Relaxed structures: Cu2As

In Cu2As, every Cu atom was replaced by Ni, Zn or Ag. Each began in the structure of Cu2As, and the atoms and the lattice relaxed within its symmetry.

Cu2As (P4/nmm), relaxed in r2SCAN+rVV10:
{"group": "P4/nmm", "origin": 2, "cell": {"a": 3.759, "c": 5.858}, "sites": [["As", "2c", 0.25, 0.25, 0.2871], ["Cu", "2a", 0.25, 0.75, 0], ["Cu", "2c", 0.25, 0.25, 0.6993]]}

Ni2As (P4/nmm), unstable to distortion according to a learned potential, relaxed in PBEsol (doubtful: two programs disagree under PBEsol):
{"group": "P4/nmm", "origin": 2, "cell": {"a": 3.556, "c": 5.777}, "sites": [["As", "2c", 0.25, 0.25, 0.2731], ["Ni", "2a", 0.25, 0.75, 0], ["Ni", "2c", 0.25, 0.25, 0.6676]]}

Ni2As (P4/nmm), unstable to distortion according to a learned potential, relaxed in r2SCAN+rVV10:
{"group": "P4/nmm", "origin": 2, "cell": {"a": 3.562, "c": 5.783}, "sites": [["As", "2c", 0.25, 0.25, 0.2716], ["Ni", "2a", 0.25, 0.75, 0], ["Ni", "2c", 0.25, 0.25, 0.6663]]}

Zn2As (P4/nmm), unstable to distortion according to a learned potential, relaxed in r2SCAN:
{"group": "P4/nmm", "origin": 2, "cell": {"a": 3.997, "c": 6.544}, "sites": [["As", "2c", 0.25, 0.25, 0.268], ["Zn", "2a", 0.25, 0.75, 0], ["Zn", "2c", 0.25, 0.25, 0.6688]]}

Zn2As (P4/nmm), unstable to distortion according to a learned potential, relaxed in PBEsol:
{"group": "P4/nmm", "origin": 2, "cell": {"a": 3.886, "c": 6.544}, "sites": [["As", "2c", 0.25, 0.25, 0.3039], ["Zn", "2a", 0.25, 0.75, 0], ["Zn", "2c", 0.25, 0.25, 0.6975]]}

Zn2As (P4/nmm), unstable to distortion according to a learned potential, relaxed in r2SCAN+rVV10:
{"group": "P4/nmm", "origin": 2, "cell": {"a": 3.963, "c": 6.513}, "sites": [["As", "2c", 0.25, 0.25, 0.2739], ["Zn", "2a", 0.25, 0.75, 0], ["Zn", "2c", 0.25, 0.25, 0.6741]]}

Ag2As (P4/nmm), relaxed in r2SCAN:
{"group": "P4/nmm", "origin": 2, "cell": {"a": 4.117, "c": 6.638}, "sites": [["Ag", "2a", 0.25, 0.75, 0], ["Ag", "2c", 0.25, 0.25, 0.6813], ["As", "2c", 0.25, 0.25, 0.2836]]}

Ag2As (P4/nmm), relaxed in PBEsol:
{"group": "P4/nmm", "origin": 2, "cell": {"a": 4.064, "c": 6.559}, "sites": [["Ag", "2a", 0.25, 0.75, 0], ["Ag", "2c", 0.25, 0.25, 0.6855], ["As", "2c", 0.25, 0.25, 0.2887]]}

Ag2As (P4/nmm), relaxed in r2SCAN+rVV10:
{"group": "P4/nmm", "origin": 2, "cell": {"a": 4.084, "c": 6.621}, "sites": [["Ag", "2a", 0.25, 0.75, 0], ["Ag", "2c", 0.25, 0.25, 0.6824], ["As", "2c", 0.25, 0.25, 0.2855]]}

Ni2As (P4/nmm), held on the lattice of Cu2As, relaxed in r2SCAN:
{"group": "P4/nmm", "origin": 2, "cell": {"a": 3.779, "c": 5.873}, "sites": [["As", "2c", 0.25, 0.25, 0.2628], ["Ni", "2a", 0.25, 0.75, 0], ["Ni", "2c", 0.25, 0.25, 0.667]]}

Ni2As (P4/nmm), held on the lattice of Cu2As, relaxed in PBEsol:
{"group": "P4/nmm", "origin": 2, "cell": {"a": 3.747, "c": 5.847}, "sites": [["As", "2c", 0.25, 0.25, 0.2664], ["Ni", "2a", 0.25, 0.75, 0], ["Ni", "2c", 0.25, 0.25, 0.6701]]}

Ni2As (P4/nmm), held on the lattice of Cu2As, relaxed in r2SCAN+rVV10:
{"group": "P4/nmm", "origin": 2, "cell": {"a": 3.759, "c": 5.857}, "sites": [["As", "2c", 0.25, 0.25, 0.264], ["Ni", "2a", 0.25, 0.75, 0], ["Ni", "2c", 0.25, 0.25, 0.668]]}
